Relaxed structures: Cd2Zn4S3Te3

In Cd2Zn4S3Te3, every Cd atom was replaced by Mg or Hg. Each began in the structure of Cd2Zn4S3Te3, and the atoms and the lattice relaxed within its symmetry.

Cd2Zn4S3Te3 (P3m1), relaxed in PBEsol (our DFT code):
{"group": "P3m1", "cell": {"a": 4.134, "c": 20.492}, "sites": [["Cd", "1a", 0, 0, 0.0135], ["Cd", "1b", "1/3", "2/3", 0.812], ["S", "1a", 0, 0, 0.1353], ["S", "1a", 0, 0, 0.6291], ["S", "1c", "2/3", "1/3", 0.7716], ["Te", "1b", "1/3", "2/3", 0.293], ["Te", "1b", "1/3", "2/3", 0.9484], ["Te", "1c", "2/3", "1/3", 0.4674], ["Zn", "1a", 0, 0, 0.516], ["Zn", "1b", "1/3", "2/3", 0.1649], ["Zn", "1c", "2/3", "1/3", 0.3404], ["Zn", "1c", "2/3", "1/3", 0.6584]]}

Cd2Zn4S3Te3 (P3m1), relaxed in SG4 (VASP):
{"group": "P3m1", "cell": {"a": 4.133, "c": 20.497}, "sites": [["Cd", "1a", 0, 0, 0.0139], ["Cd", "1b", "1/3", "2/3", 0.8118], ["S", "1a", 0, 0, 0.1358], ["S", "1a", 0, 0, 0.6292], ["S", "1c", "2/3", "1/3", 0.7711], ["Te", "1b", "1/3", "2/3", 0.293], ["Te", "1b", "1/3", "2/3", 0.9483], ["Te", "1c", "2/3", "1/3", 0.4675], ["Zn", "1a", 0, 0, 0.5162], ["Zn", "1b", "1/3", "2/3", 0.1649], ["Zn", "1c", "2/3", "1/3", 0.3406], ["Zn", "1c", "2/3", "1/3", 0.6578]]}

Mg2Zn4S3Te3 (P3m1), relaxed in r2SCAN (our DFT code):
{"group": "P3m1", "cell": {"a": 4.138, "c": 20.392}, "sites": [["Mg", "1a", 0, 0, 0.0098], ["Mg", "1b", "1/3", "2/3", 0.8127], ["S", "1a", 0, 0, 0.1299], ["S", "1a", 0, 0, 0.6317], ["S", "1c", "2/3", "1/3", 0.7777], ["Te", "1b", "1/3", "2/3", 0.2907], ["Te", "1b", "1/3", "2/3", 0.949], ["Te", "1c", "2/3", "1/3", 0.4677], ["Zn", "1a", 0, 0, 0.5173], ["Zn", "1b", "1/3", "2/3", 0.1613], ["Zn", "1c", "2/3", "1/3", 0.3391], ["Zn", "1c", "2/3", "1/3", 0.6632]]}

Mg2Zn4S3Te3 (P3m1), relaxed in PBEsol (our DFT code):
{"group": "P3m1", "cell": {"a": 4.109, "c": 20.3}, "sites": [["Mg", "1a", 0, 0, 0.0107], ["Mg", "1b", "1/3", "2/3", 0.8122], ["S", "1a", 0, 0, 0.1313], ["S", "1a", 0, 0, 0.6314], ["S", "1c", "2/3", "1/3", 0.7768], ["Te", "1b", "1/3", "2/3", 0.2909], ["Te", "1b", "1/3", "2/3", 0.9486], ["Te", "1c", "2/3", "1/3", 0.4676], ["Zn", "1a", 0, 0, 0.5172], ["Zn", "1b", "1/3", "2/3", 0.1617], ["Zn", "1c", "2/3", "1/3", 0.3394], ["Zn", "1c", "2/3", "1/3", 0.6624]]}

Mg2Zn4S3Te3 (P3m1), relaxed in SG4 (VASP):
{"group": "P3m1", "cell": {"a": 4.104, "c": 20.282}, "sites": [["Mg", "1a", 0, 0, 0.0109], ["Mg", "1b", "1/3", "2/3", 0.812], ["S", "1a", 0, 0, 0.1312], ["S", "1a", 0, 0, 0.6318], ["S", "1c", "2/3", "1/3", 0.777], ["Te", "1b", "1/3", "2/3", 0.2906], ["Te", "1b", "1/3", "2/3", 0.9484], ["Te", "1c", "2/3", "1/3", 0.4676], ["Zn", "1a", 0, 0, 0.5176], ["Zn", "1b", "1/3", "2/3", 0.1612], ["Zn", "1c", "2/3", "1/3", 0.3394], ["Zn", "1c", "2/3", "1/3", 0.6624]]}

Hg2Zn4S3Te3 (P3m1), relaxed in PBEsol (our DFT code):
{"group": "P3m1", "cell": {"a": 4.143, "c": 20.537}, "sites": [["Hg", "1a", 0, 0, 0.0146], ["Hg", "1b", "1/3", "2/3", 0.8123], ["S", "1a", 0, 0, 0.1364], ["S", "1a", 0, 0, 0.6284], ["S", "1c", "2/3", "1/3", 0.7701], ["Te", "1b", "1/3", "2/3", 0.2934], ["Te", "1b", "1/3", "2/3", 0.9481], ["Te", "1c", "2/3", "1/3", 0.4672], ["Zn", "1a", 0, 0, 0.5157], ["Zn", "1b", "1/3", "2/3", 0.1657], ["Zn", "1c", "2/3", "1/3", 0.3407], ["Zn", "1c", "2/3", "1/3", 0.6575]]}

Hg2Zn4S3Te3 (P3m1), relaxed in SG4 (VASP):
{"group": "P3m1", "cell": {"a": 4.142, "c": 20.539}, "sites": [["Hg", "1a", 0, 0, 0.0148], ["Hg", "1b", "1/3", "2/3", 0.8121], ["S", "1a", 0, 0, 0.1367], ["S", "1a", 0, 0, 0.6286], ["S", "1c", "2/3", "1/3", 0.7698], ["Te", "1b", "1/3", "2/3", 0.2934], ["Te", "1b", "1/3", "2/3", 0.948], ["Te", "1c", "2/3", "1/3", 0.4673], ["Zn", "1a", 0, 0, 0.5159], ["Zn", "1b", "1/3", "2/3", 0.1656], ["Zn", "1c", "2/3", "1/3", 0.3408], ["Zn", "1c", "2/3", "1/3", 0.657]]}

Mg2Zn4S3Te3 (P3m1), held on the lattice of Cd2Zn4S3Te3, relaxed in r2SCAN (our DFT code):
{"group": "P3m1", "cell": {"a": 4.172, "c": 20.631}, "sites": [["Mg", "1a", 0, 0, 0.0097], ["Mg", "1b", "1/3", "2/3", 0.8128], ["S", "1a", 0, 0, 0.1297], ["S", "1a", 0, 0, 0.6311], ["S", "1c", "2/3", "1/3", 0.7772], ["Te", "1b", "1/3", "2/3", 0.2909], ["Te", "1b", "1/3", "2/3", 0.9492], ["Te", "1c", "2/3", "1/3", 0.4677], ["Zn", "1a", 0, 0, 0.5171], ["Zn", "1b", "1/3", "2/3", 0.1618], ["Zn", "1c", "2/3", "1/3", 0.3393], ["Zn", "1c", "2/3", "1/3", 0.6633]]}

Mg2Zn4S3Te3 (P3m1), held on the lattice of Cd2Zn4S3Te3, relaxed in PBEsol (our DFT code):
{"group": "P3m1", "cell": {"a": 4.134, "c": 20.492}, "sites": [["Mg", "1a", 0, 0, 0.0106], ["Mg", "1b", "1/3", "2/3", 0.8123], ["S", "1a", 0, 0, 0.1311], ["S", "1a", 0, 0, 0.6308], ["S", "1c", "2/3", "1/3", 0.7763], ["Te", "1b", "1/3", "2/3", 0.2912], ["Te", "1b", "1/3", "2/3", 0.9487], ["Te", "1c", "2/3", "1/3", 0.4675], ["Zn", "1a", 0, 0, 0.517], ["Zn", "1b", "1/3", "2/3", 0.1623], ["Zn", "1c", "2/3", "1/3", 0.3396], ["Zn", "1c", "2/3", "1/3", 0.6624]]}

Mg2Zn4S3Te3 (P3m1), held on the lattice of Cd2Zn4S3Te3, relaxed in SG4 (VASP):
{"group": "P3m1", "cell": {"a": 4.133, "c": 20.498}, "sites": [["Mg", "1a", 0, 0, 0.0108], ["Mg", "1b", "1/3", "2/3", 0.8121], ["S", "1a", 0, 0, 0.131], ["S", "1a", 0, 0, 0.6312], ["S", "1c", "2/3", "1/3", 0.7766], ["Te", "1b", "1/3", "2/3", 0.2909], ["Te", "1b", "1/3", "2/3", 0.9486], ["Te", "1c", "2/3", "1/3", 0.4676], ["Zn", "1a", 0, 0, 0.5175], ["Zn", "1b", "1/3", "2/3", 0.1617], ["Zn", "1c", "2/3", "1/3", 0.3396], ["Zn", "1c", "2/3", "1/3", 0.6625]]}
